Relaxed structures: Au8In2Ge

Films of Au8In2Ge with (001) faces were cut to different thicknesses. Each has the bulk's composition, and bare surfaces. Indices refer to the conventional cell of the ordered crystal (Immm). The in-plane lattice was held at the bulk's, and all atoms relaxed.

Au8In2Ge (Immm), relaxed in PBEsol (GPAW):
{"group": "Immm", "cell": {"a": 4.064, "b": 8.525, "c": 11.899}, "sites": [["Au", "4g", 0, 0.2478, 0], ["Au", "4i", 0, 0, 0.1693], ["Au", "8l", 0, 0.2441, 0.3357], ["Ge", "2b", 0, 0.5, 0.5], ["In", "4j", 0, 0.5, 0.1489]]}

The (001) surface of Au8In2Ge (Immm), 5.9 Å film, relaxed in r2SCAN (VASP):
11
Lattice="4.0955 0 0 0 8.6032 0 0 0 17.0294" pbc="T T F"
In 2.048 0 6.307
Au 0 2.115 6.659
Au 0 6.489 6.659
Au 2.048 4.302 6.79
Au 2.048 1.709 8.515
Ge 0 4.302 8.515
Au 2.048 6.895 8.515
Au 2.048 4.302 10.24
Au 0 2.115 10.37
Au 0 6.489 10.37
In 2.048 0 10.723

The (001) surface of Au8In2Ge (Immm), 5.9 Å film, relaxed in PBEsol (GPAW):
11
Lattice="4.0641 0 0 0 8.525 0 0 0 17.0294" pbc="T T F"
In 2.032 0 6.401
Au 0 2.087 6.63
Au 0 6.439 6.63
Au 2.032 4.263 6.746
Au 2.032 1.823 8.515
Ge 0 4.263 8.515
Au 2.032 6.702 8.515
Au 2.032 4.263 10.284
Au 0 2.087 10.399
Au 0 6.439 10.399
In 2.032 0 10.629

The (001) surface of Au8In2Ge (Immm), 11.8 Å film, relaxed in r2SCAN (VASP):
22
Lattice="4.0955 0 0 0 8.6032 0 0 0 22.9331" pbc="T T F"
In 2.048 0 6.212
Au 0 1.904 6.492
Au 0 6.699 6.492
Au 2.048 4.302 6.867
Au 2.048 1.944 8.378
Au 2.048 6.659 8.378
Ge 0 4.302 8.459
In 2.048 0 10.215
Au 0 2.347 10.288
Au 0 6.256 10.288
Au 2.048 4.302 10.857
Au 0 0 12.076
Au 2.048 1.955 12.645
Au 2.048 6.648 12.645
In 0 4.302 12.719
Ge 2.048 0 14.474
Au 0 2.358 14.555
Au 0 6.246 14.555
Au 0 0 16.066
Au 2.048 2.397 16.441
Au 2.048 6.206 16.441
In 0 4.302 16.721

The (001) surface of Au8In2Ge (Immm), 11.8 Å film, relaxed in PBEsol (GPAW):
22
Lattice="4.0641 0 0 0 8.525 0 0 0 22.9331" pbc="T T F"
In 2.032 0 6.522
Au 0 2.011 6.609
Au 2.032 4.263 6.648
Au 0 6.514 6.609
Ge 0 4.263 8.352
Au 2.032 2.033 8.524
Au 2.032 6.492 8.524
In 2.032 0 10.359
Au 2.032 4.263 10.432
Au 0 2.105 10.455
Au 0 6.42 10.455
Au 0 0 12.501
Au 2.032 2.157 12.478
Au 2.032 6.368 12.478
In 0 4.263 12.575
Au 0 2.229 14.409
Au 0 6.296 14.409
Ge 2.032 0 14.581
Au 0 0 16.285
Au 2.032 2.252 16.324
Au 2.032 6.274 16.324
In 0 4.263 16.411

The (001) surface of Au8In2Ge (Immm), 17.7 Å film, relaxed in r2SCAN (VASP):
33
Lattice="4.0955 0 0 0 8.6032 0 0 0 28.8368" pbc="T T F"
In 2.048 0 6.436
Au 0 1.95 6.576
Au 0 6.654 6.576
Au 2.048 4.302 6.704
Ge 0 4.302 8.348
Au 2.048 2.02 8.468
Au 2.048 6.583 8.468
In 2.048 0 10.304
Au 0 2.166 10.392
Au 2.048 4.302 10.431
Au 0 6.438 10.392
Au 0 0 12.337
Au 2.048 2.255 12.454
Au 2.048 6.348 12.454
In 0 4.302 12.696
Ge 2.048 0 14.418
Au 0 2.062 14.418
Au 0 6.541 14.418
In 0 4.302 16.141
Au 2.048 2.255 16.383
Au 2.048 6.348 16.383
Au 0 0 16.499
Au 0 2.166 18.445
Au 2.048 4.302 18.405
Au 0 6.438 18.445
In 2.048 0 18.532
Au 2.048 2.02 20.369
Au 2.048 6.583 20.369
Ge 0 4.302 20.489
Au 2.048 4.302 22.133
Au 0 1.95 22.26
Au 0 6.654 22.26
In 2.048 0 22.401

The (001) surface of Au8In2Ge (Immm), 17.7 Å film, relaxed in PBEsol (GPAW):
33
Lattice="4.0641 0 0 0 8.525 0 0 0 28.8368" pbc="T T F"
In 2.032 0 6.507
Au 0 1.985 6.584
Au 0 6.54 6.584
Au 2.032 4.263 6.652
Ge 0 4.263 8.369
Au 2.032 2.035 8.491
Au 2.032 6.49 8.491
In 2.032 0 10.315
Au 0 2.133 10.421
Au 2.032 4.263 10.422
Au 0 6.392 10.421
Au 0 0 12.38
Au 2.032 2.219 12.457
Au 2.032 6.306 12.457
In 0 4.263 12.679
Ge 2.032 0 14.418
Au 0 2.066 14.418
Au 0 6.459 14.418
In 0 4.263 16.158
Au 2.032 2.219 16.38
Au 2.032 6.306 16.38
Au 0 0 16.457
Au 0 2.133 18.415
Au 2.032 4.263 18.415
Au 0 6.392 18.415
In 2.032 0 18.522
Au 2.032 2.035 20.346
Au 2.032 6.49 20.346
Ge 0 4.263 20.468
Au 2.032 4.263 22.184
In 2.032 0 22.33
Au 0 1.985 22.253
Au 0 6.54 22.253
